Relaxed structures: K2AgRuF6

In K2AgRuF6, every Ru atom was replaced by Mn, Fe or Ga. Each began in the structure of K2AgRuF6, and the atoms and the lattice relaxed within its symmetry.

K2AgRuF6 (Fm-3m), spin-polarized, unstable to distortion according to a learned potential, relaxed in PBEsol (VASP):
{"group": "Fm-3m", "cell": {"a": 8.617}, "sites": [["Ag", "4b", 0, 0, 0.5], ["F", "24e", 0, 0, 0.2316], ["K", "8c", 0.25, 0.25, 0.25], ["Ru", "4a", 0, 0, 0]]}

K2AgMnF6 (Fm-3m), spin-polarized, unstable to distortion according to a learned potential, relaxed in PBEsol (VASP):
{"group": "Fm-3m", "cell": {"a": 8.489}, "sites": [["Ag", "4b", 0, 0, 0.5], ["F", "24e", 0, 0, 0.2283], ["K", "8c", 0.25, 0.25, 0.25], ["Mn", "4a", 0, 0, 0]]}

K2AgFeF6 (Fm-3m), spin-polarized, unstable to distortion according to a learned potential, relaxed in PBEsol (VASP):
{"group": "Fm-3m", "cell": {"a": 8.54}, "sites": [["Ag", "4b", 0, 0, 0.5], ["F", "24e", 0, 0, 0.2271], ["Fe", "4a", 0, 0, 0], ["K", "8c", 0.25, 0.25, 0.25]]}

K2AgGaF6 (Fm-3m), unstable to distortion according to a learned potential, relaxed in PBEsol (VASP):
{"group": "Fm-3m", "cell": {"a": 8.509}, "sites": [["Ag", "4b", 0, 0, 0.5], ["F", "24e", 0, 0, 0.2236], ["Ga", "4a", 0, 0, 0], ["K", "8c", 0.25, 0.25, 0.25]]}
